Relaxed structures: HfSi3O8

In HfSi3O8, every Hf atom was replaced by C, Ti, Zr or Sn. Each began in the structure of HfSi3O8, and the atoms and the lattice relaxed within its symmetry.

TiSi3O8 (P3m1), unstable to distortion according to a learned potential, relaxed in r2SCAN (VASP):
{"group": "P3m1", "cell": {"a": 5.364, "c": 8.956}, "sites": [["O", "1b", "1/3", "2/3", 0.2286], ["O", "1c", "2/3", "1/3", 0.758], ["O", "3d", 0, 0.5, 0.9923], ["O", "3d", 0.5069, 0.0137, 0.5133], ["Si", "1b", "1/3", "2/3", 0.0482], ["Si", "1c", "2/3", "1/3", 0.5796], ["Si", "1c", "2/3", "1/3", 0.9375], ["Ti", "1b", "1/3", "2/3", 0.4314]]}

ZrSi3O8 (P3m1), unstable to distortion according to a learned potential, relaxed in r2SCAN (VASP):
{"group": "P3m1", "cell": {"a": 5.427, "c": 9.312}, "sites": [["O", "1b", "1/3", "2/3", 0.2125], ["O", "1c", "2/3", "1/3", 0.7625], ["O", "3d", 0.5002, 0.0003, 0.9866], ["O", "3d", 0.5103, 0.0205, 0.5248], ["Si", "1b", "1/3", "2/3", 0.0392], ["Si", "1c", "2/3", "1/3", 0.5909], ["Si", "1c", "2/3", "1/3", 0.935], ["Zr", "1b", "1/3", "2/3", 0.4258]]}
